Relaxed structures: MgCdZnO3

The amount of N in MgCdZnO3 was varied, by putting it in place of one O atom (next to 1 Cd, 1 Mg and 2 Zn) in cells of 24 and 12 atoms. In each cell the atoms and the lattice relaxed.

N substituting for O (next to 1 Cd, 1 Mg and 2 Zn) in MgCdZnO3 (Cmc21), 8.33% N, spin-polarized, relaxed in PBE (VASP):
24
Lattice="-3.4177 -0.0235 5.2622 -3.4185 0.0232 -5.2627 -1.7095 -9.1074 0.0397" pbc="T T T"
O -3.419 -1.754 -3.283
O -5.126 -5.291 -3.055
Cd -3.413 -3.907 -2.728
Mg -5.128 -7.232 -2.625
Zn -5.129 -0.902 -2.621
O -5.128 -7.352 -0.614
O -5.116 -1.023 -0.615
O -1.72 -1.022 -0.615
O -3.413 -3.803 -0.457
O -6.841 -3.797 -0.448
Cd -5.127 -5.176 -0.135
Cd -1.708 -5.176 -0.097
Zn -6.86 -8.2 0.018
Zn -3.395 -8.2 0.018
Mg -6.836 -1.867 -0.026
Mg -3.418 -1.881 -0.016
O -3.417 -1.791 1.99
O -6.822 -8.117 2.057
O -3.434 -8.116 2.057
O -5.129 -5.288 2.132
Cd -3.424 -3.941 2.543
Mg -5.128 -7.198 2.569
Zn -5.125 -0.926 2.642
N -5.127 -7.347 4.745

N substituting for O (next to 1 Cd, 1 Mg and 2 Zn) in MgCdZnO3 (Cmc21), 16.7% N, spin-polarized, relaxed in PBE (VASP):
12
Lattice="3.3842 0 0 0 -0.0487 5.2918 1.6921 -9.164 0.0825" pbc="T T T"
O 3.384 -1.814 2.009
O 3.384 -8.194 2.12
O 1.692 -5.34 2.171
Mg 1.692 -7.262 2.625
Cd 3.384 -3.958 2.573
Zn 1.692 -0.937 2.683
O 1.692 -1.076 4.688
N 1.692 -7.422 4.775
O 3.384 -3.862 4.844
Cd 1.692 -5.267 5.174
Mg 3.384 -1.943 5.296
Zn 3.384 -8.312 5.363
